Computed properties of TiV2Mn (Immm)

The starting structure is a calculated one from the Alexandria database (agm003624904).

How was it computed?
We optimised the atoms and lattice with plane-wave PBEsol, keeping the symmetry. We then ran the hybrid HSE06 on the result. For comparison we relaxed it with the machine-learned potential SevenNet-0 and r2SCAN.

Computing times, on virtual CPUs of a shared AMD EPYC server
Method | k-points | One run
PBEsol | 14×14×14 | 59 s on 1 CPU
r2SCAN | 14×14×14 | 54 s on 1 CPU
HSE06 | 13×13×13 | 70 s on 12 CPUs
HSE12s | 13×13×13 | 58 s on 12 CPUs
SevenNet-0 | n/a | under 1 s on 1 CPU
PBEsol+DMFT (w2dynamics) | 12×12×12 | not given
One run is the wall time to compute the 4-atom cell from scratch, at fixed geometry with those k-points, plus any analysis of its bands, orbitals and charges, which differs between methods. DMFT's k-points and times are for primitive cells, which can have fewer atoms, and one run covers its bands and all the iterations of its loop.

The properties listed below are for a state with no moment on Mn. The formation energy's elemental references include antiferromagnetic fcc Mn. HSE06 tends to make a metal's bands too wide and its moments too large, so a GGA is often nearer to measurement. The density of states is a broadened average over interpolated bands, and can be 20% or more from the value at the Fermi level itself.

What does the calculation predict?
Property | Method and value
Formation energy (eV/atom) | PBEsol gives −0.175, SevenNet-0 gives −0.098, r2SCAN gives −0.076
Volume per atom (Å³) | PBEsol gives 12.85, SevenNet-0 gives 13.29, r2SCAN gives 13.18
Bulk modulus (GPa) | PBEsol gives 196, r2SCAN gives 191
Density of states at E_F (states/eV per atom) | PBEsol gives 1.04, HSE06 gives 0.69, r2SCAN gives 1.00
Shear modulus (GPa) | PBEsol gives 54, r2SCAN gives 47
Debye temperature from elasticity (K) | PBEsol gives 410, r2SCAN gives 383

It has no band gap in PBEsol. It has none in HSE06 or HSE12s either. Dynamical mean-field theory (PBEsol+DMFT in w2dynamics; U = 6 eV and J = 0.76 eV on Mn d; U = 3.7 eV and J = 0.57 eV on Ti d; U = 4.9 eV and J = 0.64 eV on V d) describes the paramagnet at 600 K. Such results depend on U and J. The paramagnet is a Fermi liquid. It has a mass enhancement of 1.3 and no large unscreened d moment.

What is known of its stability?
At 0 K, PBEsol finds no imaginary vibration at the zone centre, though SevenNet-0 finds almost no stiffness against one strain.

Where are the atoms?
data_TiV2Mn
_symmetry_space_group_name_H-M 'Immm'
_symmetry_Int_Tables_number 71
_cell_length_a 2.921
_cell_length_b 4.121
_cell_length_c 8.541
_cell_angle_alpha 90
_cell_angle_beta 90
_cell_angle_gamma 90
loop_
_atom_site_label
_atom_site_fract_x
_atom_site_fract_y
_atom_site_fract_z
Ti1 0 0 0
V1 0 0.5 0.2341
Mn1 0 0 0.5